Relaxed structures: AgScO2

In AgScO2, every Ag atom was replaced by Li, Na, Cu or Au. Each began in the structure of AgScO2, and the atoms and the lattice relaxed within its symmetry.

AgScO2 (R-3m), relaxed in r2SCAN+D3(BJ) (our DFT code):
{"group": "R-3m", "cell": {"a": 3.188, "c": 18.566}, "sites": [["Ag", "3a", 0, 0, 0], ["O", "6c", 0, 0, 0.1114], ["Sc", "3b", 0, 0, 0.5]]}

AgScO2 (R-3m), relaxed in B3LYP (our DFT code):
{"group": "R-3m", "cell": {"a": 3.246, "c": 18.735}, "sites": [["Ag", "3a", 0, 0, 0], ["O", "6c", 0, 0, 0.1121], ["Sc", "3b", 0, 0, 0.5]]}

LiScO2 (R-3m), unstable to distortion according to a learned potential, relaxed in PBEsol (VASP):
{"group": "R-3m", "cell": {"a": 3.184, "c": 16.948}, "sites": [["Li", "3a", 0, 0, 0], ["O", "6c", 0, 0, 0.1043], ["Sc", "3b", 0, 0, 0.5]]}

LiScO2 (R-3m), unstable to distortion according to a learned potential, relaxed in r2SCAN+D3(BJ) (our DFT code):
{"group": "R-3m", "cell": {"a": 3.182, "c": 16.876}, "sites": [["Li", "3a", 0, 0, 0], ["O", "6c", 0, 0, 0.104], ["Sc", "3b", 0, 0, 0.5]]}

LiScO2 (R-3m), unstable to distortion according to a learned potential, relaxed in B3LYP (our DFT code):
{"group": "R-3m", "cell": {"a": 3.218, "c": 16.903}, "sites": [["Li", "3a", 0, 0, 0], ["O", "6c", 0, 0, 0.104], ["Sc", "3b", 0, 0, 0.5]]}

NaScO2 (R-3m), unstable to distortion according to a learned potential, relaxed in HSE06 (our DFT code):
{"group": "R-3m", "cell": {"a": 3.214, "c": 18.88}, "sites": [["Na", "3a", 0, 0, 0], ["O", "6c", 0, 0, 0.111], ["Sc", "3b", 0, 0, 0.5]]}

NaScO2 (R-3m), unstable to distortion according to a learned potential, relaxed in PBEsol (VASP):
{"group": "R-3m", "cell": {"a": 3.209, "c": 18.926}, "sites": [["Na", "3a", 0, 0, 0], ["O", "6c", 0, 0, 0.1112], ["Sc", "3b", 0, 0, 0.5]]}

NaScO2 (R-3m), unstable to distortion according to a learned potential, relaxed in r2SCAN (our DFT code):
{"group": "R-3m", "cell": {"a": 3.216, "c": 18.923}, "sites": [["Na", "3a", 0, 0, 0], ["O", "6c", 0, 0, 0.111], ["Sc", "3b", 0, 0, 0.5]]}

NaScO2 (R-3m), unstable to distortion according to a learned potential, relaxed in PBEsol+U (our DFT code):
{"group": "R-3m", "cell": {"a": 3.203, "c": 18.878}, "sites": [["Na", "3a", 0, 0, 0], ["O", "6c", 0, 0, 0.1112], ["Sc", "3b", 0, 0, 0.5]]}

NaScO2 (R-3m), unstable to distortion according to a learned potential, relaxed in r2SCAN+D3(BJ) (our DFT code):
{"group": "R-3m", "cell": {"a": 3.203, "c": 18.866}, "sites": [["Na", "3a", 0, 0, 0], ["O", "6c", 0, 0, 0.1108], ["Sc", "3b", 0, 0, 0.5]]}

NaScO2 (R-3m), unstable to distortion according to a learned potential, relaxed in B3LYP (our DFT code):
{"group": "R-3m", "cell": {"a": 3.239, "c": 18.95}, "sites": [["Na", "3a", 0, 0, 0], ["O", "6c", 0, 0, 0.1109], ["Sc", "3b", 0, 0, 0.5]]}

CuScO2 (R-3m), relaxed in PBEsol+U (our DFT code):
{"group": "R-3m", "cell": {"a": 3.195, "c": 17.115}, "sites": [["Cu", "3a", 0, 0, 0], ["O", "6c", 0, 0, 0.1075], ["Sc", "3b", 0, 0, 0.5]]}

CuScO2 (R-3m), relaxed in r2SCAN+D3(BJ) (our DFT code):
{"group": "R-3m", "cell": {"a": 3.2, "c": 17.007}, "sites": [["Cu", "3a", 0, 0, 0], ["O", "6c", 0, 0, 0.1068], ["Sc", "3b", 0, 0, 0.5]]}

CuScO2 (R-3m), relaxed in B3LYP (our DFT code):
{"group": "R-3m", "cell": {"a": 3.252, "c": 17.178}, "sites": [["Cu", "3a", 0, 0, 0], ["O", "6c", 0, 0, 0.1075], ["Sc", "3b", 0, 0, 0.5]]}

AuScO2 (R-3m), relaxed in r2SCAN+D3(BJ) (our DFT code):
{"group": "R-3m", "cell": {"a": 3.22, "c": 18.232}, "sites": [["Au", "3a", 0, 0, 0], ["O", "6c", 0, 0, 0.1119], ["Sc", "3b", 0, 0, 0.5]]}

AuScO2 (R-3m), relaxed in B3LYP (our DFT code):
{"group": "R-3m", "cell": {"a": 3.281, "c": 18.363}, "sites": [["Au", "3a", 0, 0, 0], ["O", "6c", 0, 0, 0.1125], ["Sc", "3b", 0, 0, 0.5]]}

AuScO2 (R-3m), held on the lattice of AgScO2, relaxed in HSE06 (our DFT code):
{"group": "R-3m", "cell": {"a": 3.215, "c": 18.55}, "sites": [["Au", "3a", 0, 0, 0], ["O", "6c", 0, 0, 0.1114], ["Sc", "3b", 0, 0, 0.5]]}

AuScO2 (R-3m), held on the lattice of AgScO2, relaxed in PBEsol (VASP):
{"group": "R-3m", "cell": {"a": 3.196, "c": 18.418}, "sites": [["Au", "3a", 0, 0, 0], ["O", "6c", 0, 0, 0.1111], ["Sc", "3b", 0, 0, 0.5]]}

AuScO2 (R-3m), held on the lattice of AgScO2, relaxed in r2SCAN (our DFT code):
{"group": "R-3m", "cell": {"a": 3.204, "c": 18.604}, "sites": [["Au", "3a", 0, 0, 0], ["O", "6c", 0, 0, 0.1112], ["Sc", "3b", 0, 0, 0.5]]}

AuScO2 (R-3m), held on the lattice of AgScO2, relaxed in PBEsol+U (our DFT code):
{"group": "R-3m", "cell": {"a": 3.19, "c": 18.427}, "sites": [["Au", "3a", 0, 0, 0], ["O", "6c", 0, 0, 0.1112], ["Sc", "3b", 0, 0, 0.5]]}

AuScO2 (R-3m), held on the lattice of AgScO2, relaxed in r2SCAN+D3(BJ) (our DFT code):
{"group": "R-3m", "cell": {"a": 3.188, "c": 18.565}, "sites": [["Au", "3a", 0, 0, 0], ["O", "6c", 0, 0, 0.1111], ["Sc", "3b", 0, 0, 0.5]]}

AuScO2 (R-3m), held on the lattice of AgScO2, relaxed in B3LYP (our DFT code):
{"group": "R-3m", "cell": {"a": 3.246, "c": 18.734}, "sites": [["Au", "3a", 0, 0, 0], ["O", "6c", 0, 0, 0.1118], ["Sc", "3b", 0, 0, 0.5]]}
